Relaxed structures: CrN

In CrN, one Cr atom in 16 was replaced by V, Co or Ni. All runs used one cell of 32 atoms, in which the atoms and the lattice relaxed.

CrN (I4/mmm), spin-polarized, relaxed in HSE06:
{"group": "I4/mmm", "cell": {"a": 2.939, "c": 4.135}, "sites": [["Cr", "2a", 0, 0, 0], ["N", "2b", 0, 0, 0.5]]}

CrN (I4/mmm), spin-polarized, relaxed in HISS:
{"group": "I4/mmm", "cell": {"a": 2.936, "c": 4.133}, "sites": [["Cr", "2a", 0, 0, 0], ["N", "2b", 0, 0, 0.5]]}

V substituting for Cr in CrN (I4/mmm), 1 in 16, spin-polarized, relaxed in r2SCAN:
{"group": "I4/mmm", "cell": {"a": 8.312, "c": 8.285}, "sites": [["Cr", "2b", 0, 0, 0.5], ["Cr", "4c", 0, 0.5, 0], ["Cr", "8h", 0.2494, 0.2494, 0], ["Cr", "16n", 0, 0.2499, 0.2503], ["N", "4d", 0, 0.5, 0.25], ["N", "4e", 0, 0, 0.253], ["N", "8f", 0.25, 0.25, 0.25], ["N", "8i", 0, 0.2504, 0], ["N", "8j", 0, 0.2503, 0.5], ["V", "2a", 0, 0, 0]]}

V substituting for Cr in CrN (I4/mmm), 1 in 16, spin-polarized, relaxed in PBEsol:
{"group": "I4/mmm", "cell": {"a": 8.161, "c": 8.111}, "sites": [["Cr", "2b", 0, 0, 0.5], ["Cr", "4c", 0, 0.5, 0], ["Cr", "8h", 0.2463, 0.2463, 0], ["Cr", "16n", 0, 0.2512, 0.2523], ["N", "4d", 0, 0.5, 0.25], ["N", "4e", 0, 0, 0.249], ["N", "8f", 0.25, 0.25, 0.25], ["N", "8i", 0, 0.252, 0], ["N", "8j", 0, 0.2495, 0.5], ["V", "2a", 0, 0, 0]]}

Co substituting for Cr in CrN (I4/mmm), 1 in 16, spin-polarized, relaxed in r2SCAN:
{"group": "I4/mmm", "cell": {"a": 8.296, "c": 8.254}, "sites": [["Co", "2a", 0, 0, 0], ["Cr", "2b", 0, 0, 0.5], ["Cr", "4c", 0, 0.5, 0], ["Cr", "8h", 0.2477, 0.2477, 0], ["Cr", "16n", 0, 0.2497, 0.2504], ["N", "4d", 0, 0.5, 0.25], ["N", "4e", 0, 0, 0.2445], ["N", "8f", 0.25, 0.25, 0.25], ["N", "8i", 0, 0.2468, 0], ["N", "8j", 0, 0.2497, 0.5]]}

Co substituting for Cr in CrN (I4/mmm), 1 in 16, spin-polarized, relaxed in PBEsol:
{"group": "I4/mmm", "cell": {"a": 8.139, "c": 8.108}, "sites": [["Co", "2a", 0, 0, 0], ["Cr", "2b", 0, 0, 0.5], ["Cr", "4c", 0, 0.5, 0], ["Cr", "8h", 0.2462, 0.2462, 0], ["Cr", "16n", 0, 0.2495, 0.251], ["N", "4d", 0, 0.5, 0.25], ["N", "4e", 0, 0, 0.2452], ["N", "8f", 0.25, 0.25, 0.25], ["N", "8i", 0, 0.249, 0], ["N", "8j", 0, 0.2497, 0.5]]}

Co substituting for Cr in CrN (I4/mmm), 1 in 16, spin-polarized, relaxed in HSE06:
{"group": "I4/mmm", "cell": {"a": 8.287, "c": 8.248}, "sites": [["Co", "2a", 0, 0, 0], ["Cr", "2b", 0, 0, 0.5], ["Cr", "4c", 0, 0.5, 0], ["Cr", "8h", 0.2482, 0.2482, 0], ["Cr", "16n", 0, 0.2497, 0.2501], ["N", "4d", 0, 0.5, 0.25], ["N", "4e", 0, 0, 0.2442], ["N", "8f", 0.25, 0.25, 0.25], ["N", "8i", 0, 0.2458, 0], ["N", "8j", 0, 0.2498, 0.5]]}

Co substituting for Cr in CrN (I4/mmm), 1 in 16, spin-polarized, relaxed in HISS:
{"group": "I4/mmm", "cell": {"a": 8.278, "c": 8.246}, "sites": [["Co", "2a", 0, 0, 0], ["Cr", "2b", 0, 0, 0.5], ["Cr", "4c", 0, 0.5, 0], ["Cr", "8h", 0.2484, 0.2484, 0], ["Cr", "16n", 0, 0.2496, 0.2499], ["N", "4d", 0, 0.5, 0.25], ["N", "4e", 0, 0, 0.2446], ["N", "8f", 0.25, 0.25, 0.25], ["N", "8i", 0, 0.2457, 0], ["N", "8j", 0, 0.2499, 0.5]]}

Ni substituting for Cr in CrN (I4/mmm), 1 in 16, spin-polarized, relaxed in r2SCAN:
{"group": "I4/mmm", "cell": {"a": 8.305, "c": 8.267}, "sites": [["Cr", "2b", 0, 0, 0.5], ["Cr", "4c", 0, 0.5, 0], ["Cr", "8h", 0.2472, 0.2472, 0], ["Cr", "16n", 0, 0.2497, 0.2502], ["N", "4d", 0, 0.5, 0.25], ["N", "4e", 0, 0, 0.2487], ["N", "8f", 0.25, 0.25, 0.25], ["N", "8i", 0, 0.2536, 0], ["N", "8j", 0, 0.2494, 0.5], ["Ni", "2a", 0, 0, 0]]}

Ni substituting for Cr in CrN (I4/mmm), 1 in 16, spin-polarized, relaxed in PBEsol:
{"group": "I4/mmm", "cell": {"a": 8.152, "c": 8.108}, "sites": [["Cr", "2b", 0, 0, 0.5], ["Cr", "4c", 0, 0.5, 0], ["Cr", "8h", 0.2465, 0.2465, 0], ["Cr", "16n", 0, 0.249, 0.25], ["N", "4d", 0, 0.5, 0.25], ["N", "4e", 0, 0, 0.2473], ["N", "8f", 0.25, 0.25, 0.25], ["N", "8i", 0, 0.2532, 0], ["N", "8j", 0, 0.2499, 0.5], ["Ni", "2a", 0, 0, 0]]}

Ni substituting for Cr in CrN (I4/mmm), 1 in 16, spin-polarized, relaxed in HSE06:
{"group": "I4/mmm", "cell": {"a": 8.309, "c": 8.241}, "sites": [["Cr", "2b", 0, 0, 0.5], ["Cr", "4c", 0, 0.5, 0], ["Cr", "8h", 0.2477, 0.2477, 0], ["Cr", "16n", 0, 0.2501, 0.2499], ["N", "4d", 0, 0.5, 0.25], ["N", "4e", 0, 0, 0.2435], ["N", "8f", 0.25, 0.25, 0.25], ["N", "8i", 0, 0.2525, 0], ["N", "8j", 0, 0.2487, 0.5], ["Ni", "2a", 0, 0, 0]]}

Ni substituting for Cr in CrN (I4/mmm), 1 in 16, spin-polarized, relaxed in HISS (doubtful):
{"group": "I4/mmm", "cell": {"a": 8.302, "c": 8.238}, "sites": [["Cr", "2b", 0, 0, 0.5], ["Cr", "4c", 0, 0.5, 0], ["Cr", "8h", 0.2481, 0.2481, 0], ["Cr", "16n", 0, 0.2504, 0.2494], ["N", "4d", 0, 0.5, 0.25], ["N", "4e", 0, 0, 0.2422], ["N", "8f", 0.25, 0.25, 0.25], ["N", "8i", 0, 0.2517, 0], ["N", "8j", 0, 0.2485, 0.5], ["Ni", "2a", 0, 0, 0]]}
